Relaxed structures: Ge2SiN4

In Ge2SiN4, every Si atom was replaced by Sn or Hf. Each began in the structure of Ge2SiN4, and the atoms and the lattice relaxed within its symmetry.

Ge2SiN4 (Pm), relaxed in r2SCAN (VASP):
{"group": "Pm", "cell": {"a": 7.898, "b": 3.021, "c": 7.901, "beta": 119.94}, "sites": [["Ge", "1a", 0.5871, 0, 0.8254], ["Ge", "1b", 0.4001, 0.5, 0.1701], ["Ge", "1b", 0.7735, 0.5, 0.5983], ["Ge", "1b", 0.8327, 0.5, 0.235], ["N", "1a", 0.3174, 0, 0.0171], ["N", "1a", 0.3224, 0, 0.6593], ["N", "1a", 0.7048, 0, 0.6766], ["N", "1a", 0.9823, 0, 0.2997], ["N", "1b", 0.0415, 0.5, 0.6985], ["N", "1b", 0.3016, 0.5, 0.3419], ["N", "1b", 0.6613, 0.5, 0.9721], ["N", "1b", 0.6667, 0.5, 0.3332], ["Si", "1a", 0.174, 0, 0.7632], ["Si", "1a", 0.2346, 0, 0.4097]]}

Ge2SnN4 (Pm), relaxed in r2SCAN (VASP):
{"group": "Pm", "cell": {"a": 8.267, "b": 3.195, "c": 8.268, "beta": 118.71}, "sites": [["Ge", "1a", 0.7651, 0, 0.5986], ["Ge", "1b", 0.1596, 0.5, 0.7542], ["Ge", "1b", 0.2514, 0.5, 0.4241], ["Ge", "1b", 0.5837, 0.5, 0.8212], ["N", "1a", 0.0208, 0, 0.6816], ["N", "1a", 0.3262, 0, 0.3673], ["N", "1a", 0.6467, 0, 0.9577], ["N", "1a", 0.6735, 0, 0.3467], ["N", "1b", 0.0012, 0.5, 0.2934], ["N", "1b", 0.2946, 0.5, 0.0054], ["N", "1b", 0.3309, 0.5, 0.6717], ["N", "1b", 0.7043, 0.5, 0.6786], ["Sn", "1a", 0.4003, 0, 0.1657], ["Sn", "1a", 0.8419, 0, 0.2337]]}

Ge2HfN4 (Pm), relaxed in r2SCAN (VASP):
{"group": "Pm", "cell": {"a": 8.157, "b": 3.192, "c": 8.292, "beta": 116.9}, "sites": [["Ge", "1a", 0.604, 0, 0.7687], ["Ge", "1b", 0.417, 0.5, 0.2485], ["Ge", "1b", 0.7565, 0.5, 0.1581], ["Ge", "1b", 0.8182, 0.5, 0.5718], ["Hf", "1a", 0.1618, 0, 0.4152], ["Hf", "1a", 0.2308, 0, 0.8422], ["N", "1a", 0.3479, 0, 0.3163], ["N", "1a", 0.3545, 0, 0.6819], ["N", "1a", 0.6923, 0, 0.0217], ["N", "1a", 0.9603, 0, 0.6362], ["N", "1b", 0.0037, 0.5, 0.3094], ["N", "1b", 0.3047, 0.5, 0.0008], ["N", "1b", 0.6656, 0.5, 0.326], ["N", "1b", 0.6827, 0.5, 0.7031]]}

Ge2HfN4 (Pm), relaxed in PBEsol (VASP):
{"group": "Pm", "cell": {"a": 8.087, "b": 3.186, "c": 8.27, "beta": 116.2}, "sites": [["Ge", "1a", 0.6063, 0, 0.7669], ["Ge", "1b", 0.4141, 0.5, 0.2513], ["Ge", "1b", 0.7554, 0.5, 0.1548], ["Ge", "1b", 0.8204, 0.5, 0.5663], ["Hf", "1a", 0.1576, 0, 0.422], ["Hf", "1a", 0.2306, 0, 0.8446], ["N", "1a", 0.3453, 0, 0.3208], ["N", "1a", 0.3569, 0, 0.6854], ["N", "1a", 0.6943, 0, 0.0193], ["N", "1a", 0.9648, 0, 0.6297], ["N", "1b", 0.0016, 0.5, 0.3107], ["N", "1b", 0.3028, 0.5, 0.0034], ["N", "1b", 0.6633, 0.5, 0.3234], ["N", "1b", 0.6865, 0.5, 0.7014]]}
